Relaxed structures: Pb2CdSnTe4

Films of Pb2CdSnTe4 with (110) faces were cut to different thicknesses. Each has the bulk's composition, and bare surfaces. The in-plane lattice was held at the bulk's, and all atoms relaxed.

The (110) surface of Pb2CdSnTe4 (P4mm), 6.3 Å film, relaxed in r2SCAN:
16
Lattice="12.6993 0 0 0 6.4132 0 0 0 16.1586" pbc="T T F"
Te 3.102 0 6.338
Te 6.095 3.207 6.356
Te 9.502 0 6.505
Te 0.183 3.207 6.519
Sn 0.118 0 6.705
Pb 9.578 3.207 6.669
Pb 6.305 0 6.757
Cd 3.215 3.207 6.966
Cd 3.215 0 9.193
Pb 6.305 3.207 9.401
Pb 9.578 0 9.49
Sn 0.118 3.207 9.454
Te 0.183 0 9.64
Te 9.502 3.207 9.653
Te 6.095 0 9.803
Te 3.102 3.207 9.821

The (110) surface of Pb2CdSnTe4 (P4mm), 6.3 Å film, relaxed in PBEsol:
16
Lattice="12.5397 0 0 0 6.318 0 0 0 16.1586" pbc="T T F"
Te 6.038 3.159 6.345
Te 3.09 0 6.352
Te 9.428 0 6.461
Te 0.176 3.159 6.48
Pb 9.422 3.159 6.717
Sn 0.085 0 6.753
Pb 6.227 0 6.786
Cd 3.154 3.159 6.97
Cd 3.154 0 9.188
Pb 9.422 0 9.441
Sn 0.085 3.159 9.406
Pb 6.227 3.159 9.373
Te 0.176 0 9.679
Te 9.428 3.159 9.697
Te 6.038 0 9.814
Te 3.09 3.159 9.807

The (110) surface of Pb2CdSnTe4 (P4mm), 9.5 Å film, relaxed in r2SCAN:
24
Lattice="12.6993 0 0 0 6.4132 0 0 0 19.3173" pbc="T T F"
Te 9.503 0 6.425
Te 6.097 3.207 6.368
Te 0.171 3.207 6.487
Sn 0.114 0 6.647
Pb 6.401 0 6.553
Pb 9.658 3.207 6.558
Te 3.084 0 6.752
Cd 3.236 3.207 6.773
Cd 3.183 0 9.659
Te 6.223 0 9.659
Pb 9.494 0 9.659
Te 12.678 0 9.659
Sn 0.067 3.207 9.659
Te 3.064 3.207 9.659
Pb 6.26 3.207 9.659
Te 9.496 3.207 9.659
Cd 3.236 3.207 12.545
Te 3.084 0 12.565
Sn 0.114 0 12.67
Pb 6.401 0 12.764
Te 0.171 3.207 12.83
Pb 9.658 3.207 12.759
Te 9.503 0 12.892
Te 6.097 3.207 12.949

The (110) surface of Pb2CdSnTe4 (P4mm), 9.5 Å film, relaxed in PBEsol:
24
Lattice="12.5397 0 0 0 6.318 0 0 0 19.3173" pbc="T T F"
Te 6.046 3.159 6.42
Te 9.441 0 6.461
Te 0.164 3.159 6.52
Pb 6.286 0 6.591
Pb 9.453 3.159 6.589
Sn 0.053 0 6.668
Te 3.089 0 6.783
Cd 3.152 3.159 6.792
Te 0.028 0 9.659
Cd 3.134 0 9.659
Te 6.177 0 9.659
Pb 9.392 0 9.659
Sn 0.065 3.159 9.659
Te 3.069 3.159 9.659
Pb 6.203 3.159 9.659
Te 9.424 3.159 9.659
Te 3.089 0 12.534
Cd 3.152 3.159 12.526
Sn 0.053 0 12.649
Pb 6.286 0 12.726
Pb 9.453 3.159 12.728
Te 0.164 3.159 12.797
Te 9.441 0 12.856
Te 6.046 3.159 12.897

The (110) surface of Pb2CdSnTe4 (P4mm), 12.6 Å film, relaxed in r2SCAN:
32
Lattice="12.6993 0 0 0 6.4132 0 0 0 22.4759" pbc="T T F"
Te 9.509 0 6.331
Te 6.043 3.207 6.285
Te 0.226 3.207 6.467
Pb 9.602 3.207 6.535
Sn 0.117 0 6.643
Pb 6.339 0 6.579
Te 3.104 0 6.721
Cd 3.203 3.207 6.913
Pb 9.54 0 9.425
Pb 6.314 3.207 9.413
Sn 0.078 3.207 9.476
Te 9.524 3.207 9.548
Te 0.042 0 9.589
Cd 3.209 0 9.601
Te 6.244 0 9.639
Te 3.104 3.207 9.865
Te 3.104 0 12.611
Te 6.244 3.207 12.837
Te 9.524 0 12.928
Te 0.042 3.207 12.887
Cd 3.209 3.207 12.875
Sn 0.078 0 13
Pb 6.314 0 13.063
Pb 9.54 3.207 13.051
Cd 3.203 0 15.563
Sn 0.117 3.207 15.833
Te 3.104 3.207 15.754
Pb 9.602 0 15.94
Pb 6.339 3.207 15.897
Te 0.226 0 16.009
Te 9.509 3.207 16.145
Te 6.043 0 16.191

The (110) surface of Pb2CdSnTe4 (P4mm), 12.6 Å film, relaxed in PBEsol:
32
Lattice="12.5397 0 0 0 6.318 0 0 0 22.4759" pbc="T T F"
Te 5.994 3.159 6.339
Te 9.44 0 6.375
Te 0.2 3.159 6.504
Pb 9.432 3.159 6.623
Sn 0.068 0 6.731
Pb 6.26 0 6.659
Te 3.091 0 6.773
Cd 3.141 3.159 6.957
Pb 9.408 0 9.47
Sn 0.058 3.159 9.516
Pb 6.237 3.159 9.451
Cd 3.147 0 9.626
Te 9.437 3.159 9.635
Te 0.055 0 9.677
Te 6.179 0 9.699
Te 3.092 3.159 9.889
Te 3.092 0 12.586
Te 9.437 0 12.841
Te 0.055 3.159 12.799
Te 6.179 3.159 12.777
Cd 3.147 3.159 12.85
Sn 0.058 0 12.96
Pb 6.237 0 13.025
Pb 9.408 3.159 13.006
Cd 3.141 0 15.519
Sn 0.068 3.159 15.745
Te 3.091 3.159 15.703
Pb 6.26 3.159 15.817
Pb 9.432 0 15.853
Te 0.2 0 15.972
Te 5.994 0 16.137
Te 9.44 3.159 16.101

The (110) surface of Pb2CdSnTe4 (P4mm), 15.8 Å film, relaxed in r2SCAN:
40
Lattice="12.6993 0 0 0 6.4132 0 0 0 25.6346" pbc="T T F"
Te 9.502 0 6.334
Te 6.035 3.207 6.286
Pb 6.353 0 6.505
Te 0.214 3.207 6.48
Pb 9.654 3.207 6.484
Sn 0.132 0 6.646
Te 3.094 0 6.803
Cd 3.209 3.207 6.906
Pb 9.517 0 9.492
Pb 6.293 3.207 9.469
Te 9.518 3.207 9.525
Te 0.045 0 9.634
Te 6.217 0 9.588
Sn 0.074 3.207 9.573
Cd 3.182 0 9.713
Te 3.093 3.207 9.851
Sn 0.058 0 12.817
Te 3.109 0 12.817
Pb 6.39 0 12.817
Te 9.537 0 12.817
Te 0.083 3.207 12.817
Cd 3.241 3.207 12.817
Te 6.222 3.207 12.817
Pb 9.585 3.207 12.817
Te 3.093 3.207 15.784
Cd 3.182 0 15.922
Te 0.045 0 16.001
Te 6.217 0 16.047
Pb 9.517 0 16.142
Sn 0.074 3.207 16.062
Te 9.518 3.207 16.11
Pb 6.293 3.207 16.166
Cd 3.209 3.207 18.729
Te 3.094 0 18.832
Sn 0.132 0 18.988
Pb 6.353 0 19.13
Te 0.214 3.207 19.155
Pb 9.654 3.207 19.15
Te 9.502 0 19.301
Te 6.035 3.207 19.349

The (110) surface of Pb2CdSnTe4 (P4mm), 15.8 Å film, relaxed in PBEsol:
40
Lattice="12.5397 0 0 0 6.318 0 0 0 25.6346" pbc="T T F"
Te 9.443 0 6.402
Te 6.001 3.159 6.374
Te 0.197 3.159 6.546
Pb 6.261 0 6.59
Pb 9.445 3.159 6.565
Sn 0.08 0 6.72
Te 3.09 0 6.882
Cd 3.147 3.159 6.972
Pb 9.396 0 9.544
Pb 6.226 3.159 9.53
Te 6.161 0 9.638
Sn 0.063 3.159 9.612
Te 9.436 3.159 9.59
Te 0.062 0 9.689
Cd 3.129 0 9.771
Te 3.087 3.159 9.888
Sn 0.024 0 12.817
Te 3.099 0 12.817
Pb 6.287 0 12.817
Te 9.45 0 12.817
Te 0.087 3.159 12.817
Cd 3.143 3.159 12.817
Te 6.147 3.159 12.817
Pb 9.412 3.159 12.817
Te 3.087 3.159 15.746
Te 0.062 0 15.946
Cd 3.129 0 15.864
Te 6.161 0 15.996
Sn 0.063 3.159 16.022
Te 9.436 3.159 16.045
Pb 9.396 0 16.09
Pb 6.226 3.159 16.105
Cd 3.147 3.159 18.663
Te 3.09 0 18.753
Sn 0.08 0 18.914
Pb 6.261 0 19.045
Te 0.197 3.159 19.088
Pb 9.445 3.159 19.069
Te 9.443 0 19.232
Te 6.001 3.159 19.261
